Relaxed structures: Ba2MgAg3Sn4

In Ba2MgAg3Sn4, one Sn atom in 12 (site 1 of 3) was replaced by Al, As or Bi. All runs used one cell of 30 atoms, in which the atoms and the lattice relaxed.

Ba2MgAg3Sn4 (C222), relaxed in r2SCAN:
{"group": "C222", "cell": {"a": 6.716, "b": 6.735, "c": 12.073}, "sites": [["Ag", "2b", 0, 0.5, 0], ["Ag", "4k", 0.25, 0.25, 0.6346], ["Ba", "4k", 0.25, 0.25, 0.2502], ["Mg", "2a", 0, 0, 0], ["Sn", "2c", 0, 0.5, 0.5], ["Sn", "2d", 0, 0, 0.5], ["Sn", "4k", 0.25, 0.25, 0.8653]]}

Ba2MgAg3Sn4 (C222), relaxed in PBEsol:
{"group": "C222", "cell": {"a": 6.638, "b": 6.664, "c": 11.898}, "sites": [["Ag", "2b", 0, 0.5, 0], ["Ag", "4k", 0.25, 0.25, 0.6338], ["Ba", "4k", 0.25, 0.25, 0.2507], ["Mg", "2a", 0, 0, 0], ["Sn", "2c", 0, 0.5, 0.5], ["Sn", "2d", 0, 0, 0.5], ["Sn", "4k", 0.25, 0.25, 0.8639]]}

Ba2MgAg3Sn4 (C222), relaxed in r2SCAN+SOC:
{"group": "C222", "cell": {"a": 6.714, "b": 6.732, "c": 12.07}, "sites": [["Ag", "2b", 0, 0.5, 0], ["Ag", "4k", 0.25, 0.25, 0.6345], ["Ba", "4k", 0.25, 0.25, 0.2503], ["Mg", "2a", 0, 0, 0], ["Sn", "2c", 0, 0.5, 0.5], ["Sn", "2d", 0, 0, 0.5], ["Sn", "4k", 0.25, 0.25, 0.8652]]}

Ba2MgAg3Sn4 (C222), relaxed in HSE06:
{"group": "C222", "cell": {"a": 6.701, "b": 6.718, "c": 12.191}, "sites": [["Ag", "2b", 0, 0.5, 0], ["Ag", "4k", 0.25, 0.25, 0.6363], ["Ba", "4k", 0.25, 0.25, 0.2487], ["Mg", "2a", 0, 0, 0], ["Sn", "2c", 0, 0.5, 0.5], ["Sn", "2d", 0, 0, 0.5], ["Sn", "4k", 0.25, 0.25, 0.8652]]}

Ba2MgAg3Sn4 (C222), relaxed in HSE12:
{"group": "C222", "cell": {"a": 6.687, "b": 6.698, "c": 12.222}, "sites": [["Ag", "2b", 0, 0.5, 0], ["Ag", "4k", 0.25, 0.25, 0.6369], ["Ba", "4k", 0.25, 0.25, 0.2484], ["Mg", "2a", 0, 0, 0], ["Sn", "2c", 0, 0.5, 0.5], ["Sn", "2d", 0, 0, 0.5], ["Sn", "4k", 0.25, 0.25, 0.8653]]}

Al substituting for Sn (site 1 of 3) in Ba2MgAg3Sn4 (C222), 1 in 12, relaxed in r2SCAN:
{"group": "C222", "cell": {"a": 6.699, "b": 20.074, "c": 12.055}, "sites": [["Ag", "2b", 0, 0.5, 0], ["Ag", "4g", 0, 0.1668, 0], ["Ag", "4k", 0.25, 0.25, 0.3681], ["Ag", "8l", 0.2392, 0.4215, 0.6313], ["Al", "2c", 0, 0.5, 0.5], ["Ba", "4k", 0.25, 0.25, 0.7461], ["Ba", "8l", 0.2474, 0.0839, 0.2505], ["Mg", "2a", 0, 0, 0], ["Mg", "4g", 0, 0.333, 0], ["Sn", "2d", 0, 0, 0.5], ["Sn", "4h", 0, 0.1649, 0.5], ["Sn", "4h", 0, 0.3368, 0.5], ["Sn", "4k", 0.25, 0.25, 0.1363], ["Sn", "8l", 0.2484, 0.417, 0.8638]]}

Al substituting for Sn (site 1 of 3) in Ba2MgAg3Sn4 (C222), 1 in 12, relaxed in PBEsol:
{"group": "C222", "cell": {"a": 6.621, "b": 19.847, "c": 11.886}, "sites": [["Ag", "2b", 0, 0.5, 0], ["Ag", "4g", 0, 0.1667, 0], ["Ag", "4k", 0.25, 0.25, 0.3683], ["Ag", "8l", 0.2398, 0.4212, 0.6307], ["Al", "2c", 0, 0.5, 0.5], ["Ba", "4k", 0.25, 0.25, 0.7463], ["Ba", "8l", 0.2477, 0.0838, 0.2511], ["Mg", "2a", 0, 0, 0], ["Mg", "4g", 0, 0.3332, 0], ["Sn", "2d", 0, 0, 0.5], ["Sn", "4h", 0, 0.1651, 0.5], ["Sn", "4h", 0, 0.3361, 0.5], ["Sn", "4k", 0.25, 0.25, 0.1373], ["Sn", "8l", 0.2486, 0.417, 0.8623]]}

Al substituting for Sn (site 1 of 3) in Ba2MgAg3Sn4 (C222), 1 in 12, relaxed in HSE06:
{"group": "C222", "cell": {"a": 6.689, "b": 20.043, "c": 12.155}, "sites": [["Ag", "2b", 0, 0.5, 0], ["Ag", "4g", 0, 0.1669, 0], ["Ag", "4k", 0.25, 0.25, 0.3662], ["Ag", "8l", 0.2405, 0.421, 0.6329], ["Al", "2c", 0, 0.5, 0.5], ["Ba", "4k", 0.25, 0.25, 0.7475], ["Ba", "8l", 0.247, 0.084, 0.2493], ["Mg", "2a", 0, 0, 0], ["Mg", "4g", 0, 0.3329, 0], ["Sn", "2d", 0, 0, 0.5], ["Sn", "4h", 0, 0.1654, 0.5], ["Sn", "4h", 0, 0.3367, 0.5], ["Sn", "4k", 0.25, 0.25, 0.1363], ["Sn", "8l", 0.2479, 0.4172, 0.8638]]}

Al substituting for Sn (site 1 of 3) in Ba2MgAg3Sn4 (C222), 1 in 12, relaxed in HSE12:
{"group": "C222", "cell": {"a": 6.677, "b": 20.008, "c": 12.172}, "sites": [["Ag", "2b", 0, 0.5, 0], ["Ag", "4g", 0, 0.167, 0], ["Ag", "4k", 0.25, 0.25, 0.3659], ["Ag", "8l", 0.241, 0.4209, 0.6334], ["Al", "2c", 0, 0.5, 0.5], ["Ba", "4k", 0.25, 0.25, 0.7475], ["Ba", "8l", 0.2467, 0.0841, 0.2491], ["Mg", "2a", 0, 0, 0], ["Mg", "4g", 0, 0.3328, 0], ["Sn", "2d", 0, 0, 0.5], ["Sn", "4h", 0, 0.1655, 0.5], ["Sn", "4h", 0, 0.3368, 0.5], ["Sn", "4k", 0.25, 0.25, 0.1363], ["Sn", "8l", 0.2476, 0.4173, 0.8639]]}

As substituting for Sn (site 1 of 3) in Ba2MgAg3Sn4 (C222), 1 in 12, relaxed in r2SCAN:
{"group": "C222", "cell": {"a": 6.726, "b": 20.29, "c": 11.916}, "sites": [["Ag", "2b", 0, 0.5, 0], ["Ag", "4g", 0, 0.1623, 0], ["Ag", "4k", 0.25, 0.25, 0.3596], ["Ag", "8l", 0.2424, 0.4167, 0.6258], ["As", "2c", 0, 0.5, 0.5], ["Ba", "4k", 0.25, 0.25, 0.756], ["Ba", "8l", 0.248, 0.418, 0.2593], ["Mg", "2a", 0, 0, 0], ["Mg", "4g", 0, 0.3385, 0], ["Sn", "2d", 0, 0, 0.5], ["Sn", "4h", 0, 0.1704, 0.5], ["Sn", "4h", 0, 0.3279, 0.5], ["Sn", "4k", 0.25, 0.25, 0.128], ["Sn", "8l", 0.2487, 0.0821, 0.8601]]}

As substituting for Sn (site 1 of 3) in Ba2MgAg3Sn4 (C222), 1 in 12, relaxed in PBEsol:
{"group": "C222", "cell": {"a": 6.653, "b": 20.029, "c": 11.754}, "sites": [["Ag", "2b", 0, 0.5, 0], ["Ag", "4g", 0, 0.1626, 0], ["Ag", "4k", 0.25, 0.25, 0.3614], ["Ag", "8l", 0.2418, 0.4176, 0.6255], ["As", "2c", 0, 0.5, 0.5], ["Ba", "4k", 0.25, 0.25, 0.7547], ["Ba", "8l", 0.2483, 0.4177, 0.259], ["Mg", "2a", 0, 0, 0], ["Mg", "4g", 0, 0.3385, 0], ["Sn", "2d", 0, 0, 0.5], ["Sn", "4h", 0, 0.1694, 0.5], ["Sn", "4h", 0, 0.3293, 0.5], ["Sn", "4k", 0.25, 0.25, 0.1297], ["Sn", "8l", 0.2485, 0.0821, 0.8588]]}

As substituting for Sn (site 1 of 3) in Ba2MgAg3Sn4 (C222), 1 in 12, relaxed in HSE06:
{"group": "C222", "cell": {"a": 6.705, "b": 20.271, "c": 12.023}, "sites": [["Ag", "2b", 0, 0.5, 0], ["Ag", "4g", 0, 0.162, 0], ["Ag", "4k", 0.25, 0.25, 0.3579], ["Ag", "8l", 0.2416, 0.4169, 0.6274], ["As", "2c", 0, 0.5, 0.5], ["Ba", "4k", 0.25, 0.25, 0.7572], ["Ba", "8l", 0.2485, 0.418, 0.2581], ["Mg", "2a", 0, 0, 0], ["Mg", "4g", 0, 0.3387, 0], ["Sn", "2d", 0, 0, 0.5], ["Sn", "4h", 0, 0.1706, 0.5], ["Sn", "4h", 0, 0.3278, 0.5], ["Sn", "4k", 0.25, 0.25, 0.1277], ["Sn", "8l", 0.2485, 0.0821, 0.8599]]}

As substituting for Sn (site 1 of 3) in Ba2MgAg3Sn4 (C222), 1 in 12, relaxed in HSE12:
{"group": "C222", "cell": {"a": 6.69, "b": 20.248, "c": 12.039}, "sites": [["Ag", "2b", 0, 0.5, 0], ["Ag", "4g", 0, 0.1619, 0], ["Ag", "4k", 0.25, 0.25, 0.3572], ["Ag", "8l", 0.2414, 0.4168, 0.6277], ["As", "2c", 0, 0.5, 0.5], ["Ba", "4k", 0.25, 0.25, 0.7576], ["Ba", "8l", 0.2485, 0.4181, 0.2581], ["Mg", "2a", 0, 0, 0], ["Mg", "4g", 0, 0.3388, 0], ["Sn", "2d", 0, 0, 0.5], ["Sn", "4h", 0, 0.1709, 0.5], ["Sn", "4h", 0, 0.3273, 0.5], ["Sn", "4k", 0.25, 0.25, 0.1274], ["Sn", "8l", 0.2484, 0.0822, 0.8599]]}

Bi substituting for Sn (site 1 of 3) in Ba2MgAg3Sn4 (C222), 1 in 12, relaxed in r2SCAN:
{"group": "C222", "cell": {"a": 6.749, "b": 20.335, "c": 12.048}, "sites": [["Ag", "2b", 0, 0.5, 0], ["Ag", "4g", 0, 0.1652, 0], ["Ag", "4k", 0.25, 0.25, 0.3619], ["Ag", "8l", 0.2408, 0.0875, 0.6348], ["Ba", "4k", 0.25, 0.25, 0.7546], ["Ba", "8l", 0.2485, 0.4169, 0.2513], ["Bi", "2c", 0, 0.5, 0.5], ["Mg", "2a", 0, 0, 0], ["Mg", "4g", 0, 0.335, 0], ["Sn", "2d", 0, 0, 0.5], ["Sn", "4h", 0, 0.1707, 0.5], ["Sn", "4h", 0, 0.33, 0.5], ["Sn", "4k", 0.25, 0.25, 0.1315], ["Sn", "8l", 0.2491, 0.083, 0.8651]]}

Bi substituting for Sn (site 1 of 3) in Ba2MgAg3Sn4 (C222), 1 in 12, relaxed in PBEsol:
{"group": "C222", "cell": {"a": 6.673, "b": 20.099, "c": 11.879}, "sites": [["Ag", "2b", 0, 0.5, 0], ["Ag", "4g", 0, 0.1655, 0], ["Ag", "4k", 0.25, 0.25, 0.3633], ["Ag", "8l", 0.2415, 0.087, 0.6343], ["Ba", "4k", 0.25, 0.25, 0.7536], ["Ba", "8l", 0.2489, 0.4167, 0.2512], ["Bi", "2c", 0, 0.5, 0.5], ["Mg", "2a", 0, 0, 0], ["Mg", "4g", 0, 0.3347, 0], ["Sn", "2d", 0, 0, 0.5], ["Sn", "4h", 0, 0.17, 0.5], ["Sn", "4h", 0, 0.3309, 0.5], ["Sn", "4k", 0.25, 0.25, 0.1332], ["Sn", "8l", 0.2493, 0.083, 0.864]]}

Bi substituting for Sn (site 1 of 3) in Ba2MgAg3Sn4 (C222), 1 in 12, relaxed in r2SCAN+SOC:
{"group": "C222", "cell": {"a": 6.751, "b": 20.336, "c": 12.039}, "sites": [["Ag", "2b", 0, 0.5, 0], ["Ag", "4g", 0, 0.1652, 0], ["Ag", "4k", 0.25, 0.25, 0.3616], ["Ag", "8l", 0.24, 0.088, 0.6348], ["Ba", "4k", 0.25, 0.25, 0.7549], ["Ba", "8l", 0.2487, 0.4169, 0.2516], ["Bi", "2c", 0, 0.5, 0.5], ["Mg", "2a", 0, 0, 0], ["Mg", "4g", 0, 0.3351, 0], ["Sn", "2d", 0, 0, 0.5], ["Sn", "4h", 0, 0.1709, 0.5], ["Sn", "4h", 0, 0.3296, 0.5], ["Sn", "4k", 0.25, 0.25, 0.1313], ["Sn", "8l", 0.2493, 0.0829, 0.8649]]}

Bi substituting for Sn (site 1 of 3) in Ba2MgAg3Sn4 (C222), 1 in 12, relaxed in HSE06:
{"group": "C222", "cell": {"a": 6.736, "b": 20.308, "c": 12.152}, "sites": [["Ag", "2b", 0, 0.5, 0], ["Ag", "4g", 0, 0.165, 0], ["Ag", "4k", 0.25, 0.25, 0.3601], ["Ag", "8l", 0.2417, 0.0872, 0.6361], ["Ba", "4k", 0.25, 0.25, 0.756], ["Ba", "8l", 0.2483, 0.417, 0.2502], ["Bi", "2c", 0, 0.5, 0.5], ["Mg", "2a", 0, 0, 0], ["Mg", "4g", 0, 0.3352, 0], ["Sn", "2d", 0, 0, 0.5], ["Sn", "4h", 0, 0.1708, 0.5], ["Sn", "4h", 0, 0.3297, 0.5], ["Sn", "4k", 0.25, 0.25, 0.1313], ["Sn", "8l", 0.2488, 0.0831, 0.8648]]}

Bi substituting for Sn (site 1 of 3) in Ba2MgAg3Sn4 (C222), 1 in 12, relaxed in HSE12:
{"group": "C222", "cell": {"a": 6.723, "b": 20.27, "c": 12.17}, "sites": [["Ag", "2b", 0, 0.5, 0], ["Ag", "4g", 0, 0.165, 0], ["Ag", "4k", 0.25, 0.25, 0.3594], ["Ag", "8l", 0.2419, 0.0872, 0.6364], ["Ba", "4k", 0.25, 0.25, 0.7564], ["Ba", "8l", 0.2481, 0.4171, 0.2503], ["Bi", "2c", 0, 0.5, 0.5], ["Mg", "2a", 0, 0, 0], ["Mg", "4g", 0, 0.3353, 0], ["Sn", "2d", 0, 0, 0.5], ["Sn", "4h", 0, 0.171, 0.5], ["Sn", "4h", 0, 0.3294, 0.5], ["Sn", "4k", 0.25, 0.25, 0.1311], ["Sn", "8l", 0.2486, 0.0831, 0.8647]]}
